Relaxed structures: ScMnPd6

In ScMnPd6, one Mn atom in 4 was replaced by Ti or Cu. All runs used one cell of 32 atoms, in which the atoms and the lattice relaxed.

ScMnPd6 (P4/mmm), spin-polarized, relaxed in r2SCAN (VASP):
{"group": "P4/mmm", "cell": {"a": 3.941, "c": 7.909}, "sites": [["Mn", "1b", 0, 0, 0.5], ["Pd", "1c", 0.5, 0.5, 0], ["Pd", "1d", 0.5, 0.5, 0.5], ["Pd", "4i", 0, 0.5, 0.2541], ["Sc", "1a", 0, 0, 0]]}

ScMnPd6 (P4/mmm), spin-polarized, relaxed in PBEsol (Quantum ESPRESSO):
{"group": "P4/mmm", "cell": {"a": 3.897, "c": 7.82}, "sites": [["Mn", "1b", 0, 0, 0.5], ["Pd", "1c", 0.5, 0.5, 0], ["Pd", "1d", 0.5, 0.5, 0.5], ["Pd", "4i", 0, 0.5, 0.2554], ["Sc", "1a", 0, 0, 0]]}

Ti substituting for Mn in ScMnPd6 (P4/mmm), 1 in 4, spin-polarized, relaxed in r2SCAN (VASP):
{"group": "I4/mmm", "cell": {"a": 7.884, "c": 15.799}, "sites": [["Mn", "2b", 0, 0, 0.5], ["Mn", "4c", 0, 0.5, 0], ["Pd", "8f", 0.25, 0.25, 0.25], ["Pd", "8h", 0.2478, 0.2478, 0], ["Pd", "16n", 0, 0.2482, 0.1225], ["Pd", "16n", 0, 0.2507, 0.3776], ["Sc", "4d", 0, 0.5, 0.25], ["Sc", "4e", 0, 0, 0.2512], ["Ti", "2a", 0, 0, 0]]}

Ti substituting for Mn in ScMnPd6 (P4/mmm), 1 in 4, spin-polarized, relaxed in PBEsol (Quantum ESPRESSO):
{"group": "I4/mmm", "cell": {"a": 7.801, "c": 15.623}, "sites": [["Mn", "2b", 0, 0, 0.5], ["Mn", "4c", 0, 0.5, 0], ["Pd", "8f", 0.25, 0.25, 0.25], ["Pd", "8h", 0.2489, 0.2489, 0], ["Pd", "16n", 0, 0.2491, 0.122], ["Pd", "16n", 0, 0.2502, 0.3781], ["Sc", "4d", 0, 0.5, 0.25], ["Sc", "4e", 0, 0, 0.2507], ["Ti", "2a", 0, 0, 0]]}

Cu substituting for Mn in ScMnPd6 (P4/mmm), 1 in 4, spin-polarized, relaxed in r2SCAN (VASP):
{"group": "I4/mmm", "cell": {"a": 7.871, "c": 15.784}, "sites": [["Cu", "2a", 0, 0, 0], ["Mn", "2b", 0, 0, 0.5], ["Mn", "4c", 0, 0.5, 0], ["Pd", "8f", 0.25, 0.25, 0.25], ["Pd", "8h", 0.2484, 0.2484, 0], ["Pd", "16n", 0, 0.2484, 0.1224], ["Pd", "16n", 0, 0.2503, 0.3774], ["Sc", "4d", 0, 0.5, 0.25], ["Sc", "4e", 0, 0, 0.2502]]}

Cu substituting for Mn in ScMnPd6 (P4/mmm), 1 in 4, spin-polarized, relaxed in PBEsol (Quantum ESPRESSO):
{"group": "I4/mmm", "cell": {"a": 7.786, "c": 15.609}, "sites": [["Cu", "2a", 0, 0, 0], ["Mn", "2b", 0, 0, 0.5], ["Mn", "4c", 0, 0.5, 0], ["Pd", "8f", 0.25, 0.25, 0.25], ["Pd", "8h", 0.2495, 0.2495, 0], ["Pd", "16n", 0, 0.2492, 0.122], ["Pd", "16n", 0, 0.2502, 0.3779], ["Sc", "4d", 0, 0.5, 0.25], ["Sc", "4e", 0, 0, 0.25]]}
